Relaxed structures: Ti3NbCo12

Biaxial strain was applied to Ti3NbCo12 in the (010) plane. Positive strain is tensile. Indices refer to the conventional cell of the ordered crystal (Cmmm). On the cubic axes of the simpler crystal in which Ti and Nb aren't told apart, (010) is of the type {110}. The atoms and the rest of the lattice relaxed, so that the only stress is the imposed one.

Ti3NbCo12 (Cmmm), relaxed in TPSS (VASP):
{"group": "Cmmm", "cell": {"a": 7.112, "b": 10.078, "c": 5.037}, "sites": [["Co", "2a", 0, 0, 0], ["Co", "2b", 0, 0.5, 0], ["Co", "4j", 0, 0.2482, 0.5], ["Co", "16r", 0.2469, 0.1261, 0.2478], ["Nb", "2c", 0, 0.5, 0.5], ["Ti", "2d", 0, 0, 0.5], ["Ti", "4i", 0, 0.2523, 0]]}

Ti3NbCo12 (Cmmm), -0.75% biaxial strain in the (010) plane, relaxed in PBEsol (VASP):
{"group": "Cmmm", "cell": {"a": 7.02, "b": 10.061, "c": 4.964}, "sites": [["Co", "2a", 0, 0, 0], ["Co", "2b", 0, 0.5, 0], ["Co", "4j", 0, 0.2487, 0.5], ["Co", "16r", 0.2472, 0.1259, 0.2482], ["Nb", "2c", 0, 0.5, 0.5], ["Ti", "2d", 0, 0, 0.5], ["Ti", "4i", 0, 0.2523, 0]]}

Ti3NbCo12 (Cmmm), -1.5% biaxial strain in the (010) plane, relaxed in PBEsol (VASP):
{"group": "Cmmm", "cell": {"a": 6.967, "b": 10.114, "c": 4.927}, "sites": [["Co", "2a", 0, 0, 0], ["Co", "2b", 0, 0.5, 0], ["Co", "4j", 0, 0.2489, 0.5], ["Co", "16r", 0.247, 0.126, 0.2482], ["Nb", "2c", 0, 0.5, 0.5], ["Ti", "2d", 0, 0, 0.5], ["Ti", "4i", 0, 0.2525, 0]]}

Ti3NbCo12 (Cmmm), -2.25% biaxial strain in the (010) plane, relaxed in PBEsol (VASP):
{"group": "Cmmm", "cell": {"a": 6.914, "b": 10.171, "c": 4.889}, "sites": [["Co", "2a", 0, 0, 0], ["Co", "2b", 0, 0.5, 0], ["Co", "4j", 0, 0.2491, 0.5], ["Co", "16r", 0.2468, 0.1261, 0.2482], ["Nb", "2c", 0, 0.5, 0.5], ["Ti", "2d", 0, 0, 0.5], ["Ti", "4i", 0, 0.2528, 0]]}

Ti3NbCo12 (Cmmm), -2.25% biaxial strain in the (010) plane, relaxed in TPSS (VASP):
{"group": "Cmmm", "cell": {"a": 6.953, "b": 10.232, "c": 4.923}, "sites": [["Co", "2a", 0, 0, 0], ["Co", "2b", 0, 0.5, 0], ["Co", "4j", 0, 0.2489, 0.5], ["Co", "16r", 0.2462, 0.1263, 0.2479], ["Nb", "2c", 0, 0.5, 0.5], ["Ti", "2d", 0, 0, 0.5], ["Ti", "4i", 0, 0.253, 0]]}

Ti3NbCo12 (Cmmm), -2.25% biaxial strain in the (010) plane, other dimensions held, relaxed in PBEsol (VASP):
{"group": "Cmmm", "cell": {"a": 6.914, "b": 10.009, "c": 4.889}, "sites": [["Co", "2a", 0, 0, 0], ["Co", "2b", 0, 0.5, 0], ["Co", "4j", 0, 0.2488, 0.5], ["Co", "16r", 0.2469, 0.126, 0.2482], ["Nb", "2c", 0, 0.5, 0.5], ["Ti", "2d", 0, 0, 0.5], ["Ti", "4i", 0, 0.2525, 0]]}
